Relaxed structures: La2CrAl3

Films of La2CrAl3 with (10-10) faces were cut to different thicknesses. Each has the bulk's composition, and bare surfaces. Indices refer to the conventional cell of the ordered crystal (P63/mmc). The in-plane lattice was held at the bulk's, and all atoms relaxed.

The (10-10) surface of La2CrAl3 (P63/mmc), 4.9 Å film, spin-polarized, relaxed in r2SCAN:
12
Lattice="5.8425 0 0 0 9.1516 0 0 0 16.2941" pbc="T T F"
La 0 0.308 6.349
Al 2.921 2.288 6.306
La 0 4.268 6.349
Al 1.468 6.864 7.755
Al 4.375 6.864 7.755
Cr 2.921 0 8.147
Cr 2.921 4.576 8.147
Al 1.468 2.288 8.539
Al 4.375 2.288 8.539
La 0 4.884 9.945
La 0 8.844 9.945
Al 2.921 6.864 9.988

The (10-10) surface of La2CrAl3 (P63/mmc), 4.9 Å film, spin-polarized, relaxed in PBEsol:
12
Lattice="5.7065 0 0 0 9.0503 0 0 0 16.2941" pbc="T T F"
La 0 0.378 6.397
Al 2.853 2.263 6.385
La 0 4.148 6.397
Al 1.432 6.788 7.674
Al 4.274 6.788 7.674
Cr 2.853 0 8.147
Cr 2.853 4.525 8.147
Al 1.432 2.263 8.62
Al 4.274 2.263 8.62
La 0 4.903 9.897
Al 2.853 6.788 9.91
La 0 8.673 9.897

The (10-10) surface of La2CrAl3 (P63/mmc), 9.9 Å film, spin-polarized, relaxed in r2SCAN:
24
Lattice="5.8425 0 0 0 9.1516 0 0 0 21.2353" pbc="T T F"
La 0 0.435 6.34
La 0 4.14 6.34
Al 2.921 2.288 6.45
Al 1.499 6.864 7.416
Al 4.343 6.864 7.416
Cr 2.921 4.612 8.071
Cr 2.921 9.116 8.071
Al 1.451 2.288 8.773
Al 4.391 2.288 8.773
Al 2.921 6.864 9.817
La 0 5.169 9.865
La 0 8.559 9.865
La 2.921 0.593 11.371
Al 0 2.288 11.418
La 2.921 3.983 11.371
Al 1.47 6.864 12.463
Al 4.372 6.864 12.463
Cr 0 0.036 13.164
Cr 0 4.54 13.164
Al 1.422 2.288 13.819
Al 4.421 2.288 13.819
Al 0 6.864 14.786
La 2.921 5.011 14.896
La 2.921 8.716 14.896

The (10-10) surface of La2CrAl3 (P63/mmc), 9.9 Å film, spin-polarized, relaxed in PBEsol:
24
Lattice="5.7065 0 0 0 9.0503 0 0 0 21.2353" pbc="T T F"
La 0 0.481 6.445
La 0 4.044 6.445
Al 2.853 2.263 6.534
Al 1.466 6.788 7.433
Al 4.241 6.788 7.433
Cr 2.853 4.555 8.151
Cr 2.853 9.02 8.151
Al 1.433 2.263 8.834
Al 4.273 2.263 8.834
Al 2.853 6.788 9.802
La 0 5.045 9.862
La 0 8.531 9.862
La 2.853 0.52 11.373
Al 0 2.263 11.433
La 2.853 4.005 11.373
Al 1.42 6.788 12.401
Al 4.286 6.788 12.401
Cr 0 0.03 13.085
Cr 0 4.495 13.085
Al 1.387 2.263 13.802
Al 4.319 2.263 13.802
Al 0 6.788 14.701
La 2.853 5.006 14.79
La 2.853 8.57 14.79

The (10-10) surface of La2CrAl3 (P63/mmc), 14.8 Å film, spin-polarized, relaxed in r2SCAN:
36
Lattice="5.8425 0 0 0 9.1516 0 0 0 26.1765" pbc="T T F"
La 0 0.461 6.28
La 0 4.115 6.28
Al 2.921 2.288 6.393
Al 1.491 6.864 7.327
Al 4.352 6.864 7.327
Cr 2.921 4.607 7.999
Cr 2.921 9.121 7.999
Al 1.465 2.288 8.738
Al 4.377 2.288 8.738
Al 2.921 6.864 9.726
La 0 5.16 9.771
La 0 8.568 9.771
La 2.921 0.605 11.374
Al 0 2.288 11.421
La 2.921 3.971 11.374
Al 1.445 6.864 12.293
Al 4.398 6.864 12.293
Cr 0 0 13.088
Cr 0 4.576 13.088
Al 1.445 2.288 13.884
Al 4.398 2.288 13.884
La 2.921 5.181 14.803
Al 0 6.864 14.756
La 2.921 8.547 14.803
La 0 0.584 16.406
La 0 3.992 16.406
Al 2.921 2.288 16.45
Al 1.465 6.864 17.438
Al 4.377 6.864 17.438
Cr 2.921 0.031 18.178
Cr 2.921 4.545 18.178
Al 1.491 2.288 18.849
Al 4.352 2.288 18.849
Al 2.921 6.864 19.784
La 0 5.037 19.897
La 0 8.69 19.897

The (10-10) surface of La2CrAl3 (P63/mmc), 14.8 Å film, spin-polarized, relaxed in PBEsol:
36
Lattice="5.7065 0 0 0 9.0503 0 0 0 26.1765" pbc="T T F"
La 0 0.496 6.448
La 0 4.029 6.448
Al 2.853 2.263 6.541
Al 1.464 6.788 7.413
Al 4.243 6.788 7.413
Cr 2.853 4.552 8.147
Cr 2.853 9.023 8.147
Al 1.44 2.263 8.852
Al 4.266 2.263 8.852
La 0 5.034 9.835
Al 2.853 6.788 9.782
La 0 8.541 9.835
La 2.853 0.516 11.407
La 2.853 4.009 11.407
Al 0 2.263 11.467
Al 1.396 6.788 12.318
Al 4.311 6.788 12.318
Cr 0 0 13.088
Cr 0 4.525 13.088
Al 1.396 2.263 13.858
Al 4.311 2.263 13.858
Al 0 6.788 14.71
La 2.853 5.041 14.77
La 2.853 8.534 14.77
La 0 0.509 16.341
La 0 4.016 16.341
Al 2.853 2.263 16.395
Al 1.44 6.788 17.325
Al 4.266 6.788 17.325
Cr 2.853 0.027 18.029
Cr 2.853 4.498 18.029
Al 1.464 2.263 18.764
Al 4.243 2.263 18.764
Al 2.853 6.788 19.635
La 0 5.021 19.728
La 0 8.554 19.728
